Relaxed structures: Sr2AgGe2

Films of Sr2AgGe2 were cut with (001) or (010) faces. Each has the bulk's composition, and bare surfaces. Indices refer to the conventional cell of the ordered crystal (C2/m). The in-plane lattice was held at the bulk's, and all atoms relaxed.

Sr2AgGe2 (C2/m), relaxed in r2SCAN+D3(BJ):
{"group": "C2/m", "cell": {"a": 11.343, "b": 4.607, "c": 11.381, "beta": 118.73}, "sites": [["Ag", "4i", 0.0829, 0.5, 0.8273], ["Ge", "4i", 0.054, 0, 0.9294], ["Ge", "4i", 0.1159, 0.5, 0.607], ["Sr", "4i", 0.0923, 0, 0.3967], ["Sr", "4i", 0.2042, 0.5, 0.1585]]}

The (001) surface of Sr2AgGe2 (C2/m), 9.8 Å film, relaxed in r2SCAN:
10
Lattice="6.1966 0.0787 0 -1.7715 4.2597 0 0 0 20.6886" pbc="T T F"
Sr 3.965 1.649 6.354
Ge 0.984 2.907 6.674
Sr 0.954 0.397 8.646
Ag 2.274 3.444 8.962
Ge 4.212 1.752 9.746
Ge 0.309 2.627 10.943
Ag 2.247 0.934 11.727
Sr 3.567 3.982 12.042
Ge 3.537 1.471 14.014
Sr 0.556 2.729 14.334

The (001) surface of Sr2AgGe2 (C2/m), 9.8 Å film, relaxed in PBEsol:
10
Lattice="6.0277 0.0011 0 -1.7767 4.2724 0 0 0 20.6886" pbc="T T F"
Sr 3.791 1.576 6.398
Ge 0.848 2.858 6.754
Sr 0.898 0.373 8.676
Ag 2.142 3.396 8.989
Ge 4.055 1.686 9.724
Ge 0.289 2.626 10.965
Ag 2.202 0.916 11.7
Sr 3.446 3.939 12.012
Ge 3.496 1.454 13.934
Sr 0.553 2.736 14.29

The (001) surface of Sr2AgGe2 (C2/m), 9.8 Å film, relaxed in r2SCAN+D3(BJ):
10
Lattice="6.1214 0.051 0 -1.769 4.2537 0 0 0 20.6886" pbc="T T F"
Sr 3.926 1.633 6.35
Ge 0.958 2.893 6.678
Sr 0.95 0.395 8.648
Ag 2.238 3.425 8.963
Ge 4.161 1.731 9.746
Ge 0.286 2.613 10.942
Ag 2.209 0.919 11.725
Sr 3.497 3.949 12.04
Ge 3.489 1.451 14.011
Sr 0.521 2.711 14.339

The (010) surface of Sr2AgGe2 (C2/m), 9.3 Å film, relaxed in r2SCAN:
40
Lattice="11.7712 -0.1288 0 -5.8236 9.9227 0 0 0 19.9431" pbc="T T F"
Sr 6.087 2.234 6.44
Sr -0.14 7.56 6.44
Ge 9.102 3.632 6.482
Ge -3.154 6.162 6.482
Sr 9.672 0.455 6.708
Ag 0.159 2.995 6.668
Ge 4.158 4.756 6.658
Ge 1.79 5.038 6.658
Ag 5.788 6.799 6.668
Sr -3.725 9.339 6.708
Ge 4.604 0.063 8.5
Ge 1.343 9.73 8.5
Ge 0.253 1.247 8.706
Ge 5.694 8.546 8.706
Ag 8.244 2.43 8.794
Ag -2.297 7.364 8.794
Sr 2.905 2.95 8.916
Sr 3.043 6.844 8.916
Sr -0.821 4.476 9.118
Sr 6.769 5.318 9.118
Sr 9.681 0.357 10.825
Sr -3.733 9.437 10.825
Sr 5.955 1.883 11.028
Sr -0.007 7.911 11.028
Ag 0.615 2.403 11.149
Ag 5.332 7.391 11.149
Ge 8.606 3.585 11.237
Ge -2.658 6.209 11.237
Ge 4.255 4.769 11.443
Ge 1.692 5.025 11.443
Sr -0.813 4.377 13.235
Sr 6.76 5.416 13.235
Ge 4.702 0.077 13.285
Ag 8.7 1.837 13.275
Ag -2.752 7.957 13.275
Ge 1.246 9.717 13.285
Ge -0.242 1.201 13.461
Sr 2.772 2.598 13.503
Sr 3.175 7.196 13.503
Ge 6.19 8.593 13.461

The (010) surface of Sr2AgGe2 (C2/m), 9.3 Å film, relaxed in PBEsol:
40
Lattice="11.2354 0.0037 0 -5.4491 9.7071 0 0 0 19.9431" pbc="T T F"
Sr 5.852 2.161 6.436
Sr -0.065 7.55 6.436
Sr 9.262 0.311 6.542
Ge 8.749 3.633 6.46
Ge -2.963 6.078 6.46
Sr -3.476 9.4 6.542
Ag 0.15 2.879 6.666
Ge 4.08 4.727 6.705
Ge 1.706 4.984 6.705
Ag 5.636 6.832 6.666
Ge 4.331 0.139 8.542
Ge 1.455 9.572 8.542
Ge -0.032 1.299 8.747
Ge 5.818 8.412 8.747
Ag 8.258 2.302 8.776
Ag -2.472 7.409 8.776
Sr 2.72 2.961 8.974
Sr -0.742 4.673 8.985
Sr 6.529 5.038 8.985
Sr 3.066 6.75 8.974
Sr 9.253 0.185 10.958
Sr 5.79 1.896 10.969
Sr -0.004 7.815 10.969
Sr -3.467 9.526 10.958
Ag 0.253 2.555 11.167
Ge 8.543 3.558 11.196
Ge -2.757 6.152 11.196
Ag 5.534 7.155 11.167
Ge 4.18 4.718 11.402
Ge 1.607 4.992 11.402
Ge 4.43 0.13 13.238
Ge 1.356 9.581 13.238
Ag 8.361 1.979 13.277
Ag -2.574 7.732 13.277
Sr -0.751 4.546 13.401
Sr 6.538 5.165 13.401
Ge -0.238 1.225 13.483
Sr 2.659 2.696 13.507
Sr 3.127 7.015 13.507
Ge 6.025 8.486 13.483

The (010) surface of Sr2AgGe2 (C2/m), 9.3 Å film, relaxed in r2SCAN+D3(BJ):
40
Lattice="11.5799 -0.0774 0 -5.6867 9.8145 0 0 0 19.9431" pbc="T T F"
Sr 6.004 2.212 6.422
Sr -0.11 7.525 6.422
Ge 8.976 3.625 6.454
Ge -3.083 6.112 6.454
Sr 9.52 0.412 6.647
Sr -3.627 9.325 6.647
Ag 0.157 2.939 6.656
Ge 4.129 4.733 6.681
Ge 1.764 5.004 6.681
Ag 5.737 6.798 6.656
Ge 4.511 0.092 8.513
Ge 1.382 9.646 8.513
Ge 0.176 1.253 8.715
Ge 5.718 8.484 8.715
Ag 8.208 2.399 8.78
Ag -2.314 7.338 8.78
Sr 2.852 2.944 8.941
Sr 3.041 6.793 8.941
Sr -0.787 4.501 9.073
Sr 6.68 5.236 9.073
Sr 9.524 0.329 10.87
Sr -3.631 9.408 10.87
Sr 5.885 1.886 11.002
Sr 0.008 7.852 11.002
Ag 0.529 2.431 11.163
Ge 8.561 3.577 11.229
Ge -2.668 6.16 11.229
Ag 5.364 7.306 11.163
Ge 4.226 4.738 11.43
Ge 1.668 4.999 11.43
Ge 4.608 0.097 13.262
Ag 8.58 1.89 13.287
Sr -0.784 4.418 13.296
Sr 6.677 5.319 13.296
Ag -2.687 7.847 13.287
Ge 1.286 9.64 13.262
Ge -0.239 1.205 13.49
Sr 2.733 2.618 13.521
Sr 3.16 7.119 13.521
Ge 6.132 8.532 13.49
